Relaxed structures: TiRu2NiAl2

In TiRu2NiAl2, one Al atom in 8 (next to 5 Al, 4 Ni, 4 Ru and 1 Ti) was replaced by Ga, Cd or Sn. All runs used one cell of 24 atoms, in which the atoms and the lattice relaxed.

TiRu2NiAl2 (P4mm), relaxed in HSE06:
{"group": "P4mm", "cell": {"a": 3.016, "c": 8.702}, "sites": [["Al", "1a", 0, 0, 0.0035], ["Al", "1a", 0, 0, 0.3259], ["Ni", "1b", 0.5, 0.5, 0.8368], ["Ru", "1b", 0.5, 0.5, 0.1607], ["Ru", "1b", 0.5, 0.5, 0.5071], ["Ti", "1a", 0, 0, 0.666]]}

Ga substituting for Al (next to 5 Al, 4 Ni, 4 Ru and 1 Ti) in TiRu2NiAl2 (P4mm), 1 in 8, relaxed in r2SCAN:
{"group": "I4mm", "cell": {"a": 6.055, "c": 17.414}, "sites": [["Al", "2a", 0, 0, 0.337], ["Al", "2a", 0, 0, 0.4985], ["Al", "2a", 0, 0, 0.8361], ["Al", "4b", 0, 0.5, 0.3367], ["Al", "4b", 0, 0.5, 0.499], ["Ga", "2a", 0, 0, 0.0021], ["Ni", "8c", 0.249, 0.249, 0.5814], ["Ru", "8c", 0.2492, 0.2492, 0.9195], ["Ru", "8c", 0.2497, 0.2497, 0.2466], ["Ti", "2a", 0, 0, 0.1663], ["Ti", "2a", 0, 0, 0.6658], ["Ti", "4b", 0, 0.5, 0.1664]]}

Ga substituting for Al (next to 5 Al, 4 Ni, 4 Ru and 1 Ti) in TiRu2NiAl2 (P4mm), 1 in 8, relaxed in PBEsol:
{"group": "I4mm", "cell": {"a": 6.037, "c": 17.336}, "sites": [["Al", "2a", 0, 0, 0.3367], ["Al", "2a", 0, 0, 0.499], ["Al", "2a", 0, 0, 0.8358], ["Al", "4b", 0, 0.5, 0.3364], ["Al", "4b", 0, 0.5, 0.4995], ["Ga", "2a", 0, 0, 0.0026], ["Ni", "8c", 0.2491, 0.2491, 0.5816], ["Ru", "8c", 0.2491, 0.2491, 0.9195], ["Ru", "8c", 0.2497, 0.2497, 0.2463], ["Ti", "2a", 0, 0, 0.1662], ["Ti", "2a", 0, 0, 0.6659], ["Ti", "4b", 0, 0.5, 0.1664]]}

Ga substituting for Al (next to 5 Al, 4 Ni, 4 Ru and 1 Ti) in TiRu2NiAl2 (P4mm), 1 in 8, relaxed in HSE06:
{"group": "I4mm", "cell": {"a": 6.038, "c": 17.388}, "sites": [["Al", "2a", 0, 0, 0.3373], ["Al", "2a", 0, 0, 0.4978], ["Al", "2a", 0, 0, 0.8366], ["Al", "4b", 0, 0.5, 0.3369], ["Al", "4b", 0, 0.5, 0.498], ["Ga", "2a", 0, 0, 0.0012], ["Ni", "8c", 0.2487, 0.2487, 0.5815], ["Ru", "8c", 0.2497, 0.2497, 0.9196], ["Ru", "8c", 0.2498, 0.2498, 0.2464], ["Ti", "2a", 0, 0, 0.1671], ["Ti", "2a", 0, 0, 0.6665], ["Ti", "4b", 0, 0.5, 0.1671]]}

Cd substituting for Al (next to 5 Al, 4 Ni, 4 Ru and 1 Ti) in TiRu2NiAl2 (P4mm), 1 in 8, relaxed in r2SCAN:
{"group": "I4mm", "cell": {"a": 6.082, "c": 17.537}, "sites": [["Al", "2a", 0, 0, 0.3361], ["Al", "2a", 0, 0, 0.4969], ["Al", "2a", 0, 0, 0.8366], ["Al", "4b", 0, 0.5, 0.3356], ["Al", "4b", 0, 0.5, 0.4977], ["Cd", "2a", 0, 0, 0.0091], ["Ni", "8c", 0.237, 0.237, 0.583], ["Ru", "8c", 0.2475, 0.2475, 0.4169], ["Ru", "8c", 0.2495, 0.2495, 0.2467], ["Ti", "2a", 0, 0, 0.1692], ["Ti", "2a", 0, 0, 0.6673], ["Ti", "4b", 0, 0.5, 0.166]]}

Cd substituting for Al (next to 5 Al, 4 Ni, 4 Ru and 1 Ti) in TiRu2NiAl2 (P4mm), 1 in 8, relaxed in PBEsol:
{"group": "I4mm", "cell": {"a": 6.062, "c": 17.458}, "sites": [["Al", "2a", 0, 0, 0.3355], ["Al", "2a", 0, 0, 0.4975], ["Al", "2a", 0, 0, 0.8364], ["Al", "4b", 0, 0.5, 0.3353], ["Al", "4b", 0, 0.5, 0.4984], ["Cd", "2a", 0, 0, 0.0091], ["Ni", "8c", 0.2373, 0.2373, 0.5831], ["Ru", "8c", 0.2476, 0.2476, 0.4168], ["Ru", "8c", 0.2494, 0.2494, 0.2464], ["Ti", "2a", 0, 0, 0.1688], ["Ti", "2a", 0, 0, 0.6674], ["Ti", "4b", 0, 0.5, 0.1662]]}

Cd substituting for Al (next to 5 Al, 4 Ni, 4 Ru and 1 Ti) in TiRu2NiAl2 (P4mm), 1 in 8, relaxed in HSE06:
{"group": "I4mm", "cell": {"a": 6.066, "c": 17.512}, "sites": [["Al", "2a", 0, 0, 0.3366], ["Al", "2a", 0, 0, 0.4959], ["Al", "2a", 0, 0, 0.8374], ["Al", "4b", 0, 0.5, 0.3359], ["Al", "4b", 0, 0.5, 0.4964], ["Cd", "2a", 0, 0, 0.0086], ["Ni", "8c", 0.2368, 0.2368, 0.5831], ["Ru", "8c", 0.2472, 0.2472, 0.4168], ["Ru", "8c", 0.2495, 0.2495, 0.2465], ["Ti", "2a", 0, 0, 0.17], ["Ti", "2a", 0, 0, 0.6681], ["Ti", "4b", 0, 0.5, 0.1667]]}

Sn substituting for Al (next to 5 Al, 4 Ni, 4 Ru and 1 Ti) in TiRu2NiAl2 (P4mm), 1 in 8, relaxed in r2SCAN:
{"group": "I4mm", "cell": {"a": 6.095, "c": 17.515}, "sites": [["Al", "2a", 0, 0, 0.336], ["Al", "2a", 0, 0, 0.4973], ["Al", "2a", 0, 0, 0.8351], ["Al", "4b", 0, 0.5, 0.336], ["Al", "4b", 0, 0.5, 0.4977], ["Ni", "8c", 0.239, 0.239, 0.5829], ["Ru", "8c", 0.2484, 0.2484, 0.4178], ["Ru", "8c", 0.2498, 0.2498, 0.2465], ["Sn", "2a", 0, 0, 0.0057], ["Ti", "2a", 0, 0, 0.1696], ["Ti", "2a", 0, 0, 0.667], ["Ti", "4b", 0, 0.5, 0.1668]]}

Sn substituting for Al (next to 5 Al, 4 Ni, 4 Ru and 1 Ti) in TiRu2NiAl2 (P4mm), 1 in 8, relaxed in PBEsol:
{"group": "I4mm", "cell": {"a": 6.078, "c": 17.433}, "sites": [["Al", "2a", 0, 0, 0.3357], ["Al", "2a", 0, 0, 0.4976], ["Al", "2a", 0, 0, 0.8349], ["Al", "4b", 0, 0.5, 0.3358], ["Al", "4b", 0, 0.5, 0.4982], ["Ni", "8c", 0.2387, 0.2387, 0.583], ["Ru", "8c", 0.2484, 0.2484, 0.4177], ["Ru", "8c", 0.2497, 0.2497, 0.2462], ["Sn", "2a", 0, 0, 0.0061], ["Ti", "2a", 0, 0, 0.1695], ["Ti", "2a", 0, 0, 0.6672], ["Ti", "4b", 0, 0.5, 0.1668]]}

Sn substituting for Al (next to 5 Al, 4 Ni, 4 Ru and 1 Ti) in TiRu2NiAl2 (P4mm), 1 in 8, relaxed in HSE06:
{"group": "I4mm", "cell": {"a": 6.076, "c": 17.485}, "sites": [["Al", "2a", 0, 0, 0.3364], ["Al", "2a", 0, 0, 0.4967], ["Al", "2a", 0, 0, 0.8353], ["Al", "4b", 0, 0.5, 0.3362], ["Al", "4b", 0, 0.5, 0.4967], ["Ni", "8c", 0.2398, 0.2398, 0.5828], ["Ru", "8c", 0.2484, 0.2484, 0.4179], ["Ru", "8c", 0.2498, 0.2498, 0.2462], ["Sn", "2a", 0, 0, 0.0053], ["Ti", "2a", 0, 0, 0.1702], ["Ti", "2a", 0, 0, 0.6673], ["Ti", "4b", 0, 0.5, 0.1674]]}
